W5GeSi4 (P4/mmm)

W5GeSi4 was derived from Ru5GeSi4 (P4/mmm) by replacing Ru by W.

r2SCAN: meta-GGA DFT (our DFT code), gave the structure
HSE06: hybrid DFT (our DFT code), at the r2SCAN geometry
PBEsol: plane-wave DFT (our DFT code), relaxed for itself

Computing times, on virtual CPUs of a shared AMD EPYC server
Method | k-points | One run
r2SCAN (our DFT code) | 10×10×2 | 45 s on 1 CPU
PBEsol (our DFT code) | 10×10×2 | 25 s on 1 CPU
r2SCAN+rVV10+SOC (our DFT code) | 10×10×2 | 3.1 min on 8 CPUs
TM (VASP) | 10×10×2 | not given
HSE06 (our DFT code) | 10×10×2 | 49 s on 4 CPUs
One run is the wall time to compute the 10-atom cell from scratch, at fixed geometry with those k-points, plus any analysis of its bands, orbitals and charges, which differs between methods.

A machine-learned potential finds that this structure, once disturbed, distorts and gains at least 14 meV per atom. HSE06 tends to make a metal's bands too wide and its moments too large, so a GGA is often nearer to measurement. The density of states is a broadened average over interpolated bands, and can be 20% or more from the value at the Fermi level itself.

Property | r2SCAN | HSE06 | PBEsol
Formation energy (eV/atom) | 0.266 | n/a | 0.100
Volume per atom (Å³) | 14.22 | n/a | 14.12
Bulk modulus (GPa) | n/a | n/a | 242
Density of states at E_F (states/eV per atom) | 0.87 | 0.73 | 0.90
Highest phonon at Γ (cm⁻¹) | n/a | n/a | 287

It has no band gap in r2SCAN, and the states at the Fermi level are mainly W d. It has none in HSE06 either. With 14×14×3 k-points in place of 10×10×2, r2SCAN gives a density of states at E_F of 1.01 states/eV per atom.

At 0 K, PBEsol finds no imaginary vibration at the zone centre, though the machine-learned potential PET-MAD-S 1.6 finds it unstable, with imaginary vibration in a supercell of 40 atoms (down to 51i cm⁻¹). In r2SCAN it is unstable against its elements.

{"space_group": "P4/mmm (No. 123)", "abc_angstrom": [3.053, 3.053, 15.253], "angles": [90, 90, 90], "sites": [["Si", "2h", 0.5, 0.5, 0.0989], ["Si", "2h", 0.5, 0.5, 0.2955], ["Ge", "1d", 0.5, 0.5, 0.5], ["W", "1a", 0, 0, 0], ["W", "2g", 0, 0, 0.1976], ["W", "2g", 0, 0, 0.3942]]}